Relaxed structures: Na2Mn3O7

In Na2Mn3O7, one O atom in 14 (site 5 of 7) was replaced by H or N. All runs used one cell of 24 atoms, in which the atoms and the lattice relaxed.

Na2Mn3O7 (P-1), spin-polarized, relaxed in PBEsol (Quantum ESPRESSO):
{"group": "P-1", "cell": {"a": 6.714, "b": 6.782, "c": 7.507, "alpha": 103.78, "beta": 108.72, "gamma": 112.06}, "sites": [["Mn", "2i", 0.0765, 0.0792, 0.2211], ["Mn", "2i", 0.2209, 0.2193, 0.642], ["Mn", "2i", 0.3579, 0.3594, 0.0806], ["Na", "2i", 0.2587, 0.687, 0.4788], ["Na", "2i", 0.3342, 0.825, 0.065], ["O", "2i", 0.0295, 0.206, 0.019], ["O", "2i", 0.1221, 0.944, 0.4136], ["O", "2i", 0.1308, 0.3175, 0.4376], ["O", "2i", 0.2622, 0.0857, 0.8456], ["O", "2i", 0.3107, 0.488, 0.8675], ["O", "2i", 0.3862, 0.2005, 0.2457], ["O", "2i", 0.454, 0.642, 0.2797]]}

H substituting for O (site 5 of 7) in Na2Mn3O7 (P-1), 1 in 14, spin-polarized, relaxed in PBEsol (Quantum ESPRESSO):
24
Lattice="6.6559 0.0024 0.0438 -2.4212 6.3387 -0.0461 -2.446 -2.9253 6.4978" pbc="T T T"
O -0.358 1.224 0.134
Na 0.094 5.05 0.417
Mn 1.311 2.054 0.516
O 3.035 2.849 0.844
O 2.359 5.344 0.998
Mn -0.244 -0.081 1.489
O 1.484 0.529 1.59
O 0.788 3.254 1.812
Mn 2.447 3.903 2.329
O -2.463 4.789 2.628
O -1.019 0.74 2.869
Na -1.099 2.963 3.149
Na 2.895 0.48 3.394
O 2.812 2.694 3.66
O 4.265 -1.349 3.807
Mn -0.659 -0.5 4.197
O 0.987 0.136 4.677
O 0.356 2.848 4.914
Mn 2.032 3.576 5.07
O -0.513 -1.943 5.502
O -1.393 0.455 5.622
Mn 0.511 1.356 5.991
Na 1.723 -1.639 6.05
H 2.111 2.256 6.286

N substituting for O (site 5 of 7) in Na2Mn3O7 (P-1), 1 in 14, spin-polarized, relaxed in PBEsol (Quantum ESPRESSO):
24
Lattice="6.7022 -0.045 0.0398 -2.4808 6.3286 -0.06 -2.4478 -2.9114 6.4707" pbc="T T T"
O -0.355 1.242 0.129
Na 0.075 5.04 0.396
Mn 1.307 2.049 0.501
O 3.027 2.824 0.843
O 2.309 5.296 0.981
Mn -0.167 -0.136 1.449
O 1.497 0.551 1.607
O 0.762 3.24 1.796
Mn 2.408 3.883 2.3
O -2.527 4.768 2.63
O -1.029 0.712 2.813
Na -1.162 2.934 3.055
Na 2.939 0.437 3.406
O 2.778 2.653 3.617
O 4.3 -1.386 3.816
Mn -0.683 -0.498 4.156
O 0.982 0.134 4.649
O 0.285 2.814 4.841
Mn 2.014 3.454 5.046
O -0.522 -1.928 5.476
O -1.31 0.515 5.607
Mn 0.517 1.35 5.937
Na 1.756 -1.636 6.032
N 2.08 2.155 6.327
